Bi2GaSbTe6 (P1)

Bi2GaSbTe6 was built from Bi2InSbTe6 (Pm; itself made from Bi2Te3 by substitution) by replacing In by Ga, then rearranging the Sb and Bi atoms into a pattern of space group P1.

Our DFT code relaxed the cell in r2SCAN+rVV10, with our DFT code's soft PAW datasets, plane waves to 500 eV, Gaussian smearing of 0.1 eV. That geometry also served for the hybrid HSE06 (our DFT code). A copy was also relaxed with rVV10 (our DFT code).

Computing times, on virtual CPUs of a shared Intel Xeon server
Method | k-points | One run
r2SCAN+rVV10 (our DFT code) | 4×4×4 | 5.8 min on 12 CPUs
r2SCAN+rVV10 (VASP) | 4×4×4 | not given
rVV10 (our DFT code) | 4×4×4 | 3.9 min on 8 CPUs
HSE06 (our DFT code) | 4×4×4 | 6 min on 16 CPUs
One run is the wall time to compute the 20-atom cell from scratch, at fixed geometry with those k-points, plus any analysis of its bands, orbitals and charges, which differs between methods.

Spin-orbit coupling is left out of the properties listed below, though the crystal holds Bi, Sb and Te.

The crystal is triclinic (P1). Its primitive cell in extended XYZ format, in Å:
20
Lattice="0.1337 -8.5726 -0.1748 7.5212 -4.4028 0.0704 -2.3485 4.5206 10.5532" pbc="T T T"
Ga 2.398 -0.241 8.036
Ga 2.472 -4.529 7.932
Bi -1.049 2.354 8.622
Bi -0.98 -1.923 8.646
Bi 2.607 -4.268 1.798
Bi 6.424 -10.771 2.152
Te 5.102 -8.628 3.83
Te 5.058 -4.445 3.928
Te 0.063 0.001 0.167
Te 0.103 -4.252 0.028
Te 0.138 0.232 6.732
Te 0.219 -4.031 6.635
Te 1.472 -6.331 3.598
Te 1.399 -1.957 3.671
Te 1.721 -1.562 10.294
Te 1.713 -5.804 10.218
Te 3.896 -6.636 7.027
Te 3.814 -2.337 7.048
Sb 2.608 -8.526 1.708
Sb 6.364 -6.49 2.348

Property | Method and value
Band gap (eV) | r2SCAN+rVV10 gives 0.52, HSE06 gives 0.79, rVV10 gives 0.24
Formation energy (eV/atom) | r2SCAN+rVV10 gives −0.216, rVV10 gives −0.175
Volume per atom (Å³) | r2SCAN+rVV10 gives 33.57, rVV10 gives 34.74

In r2SCAN+rVV10 the gap is nearly direct in this ordered cell; the valence edge is mainly Te p.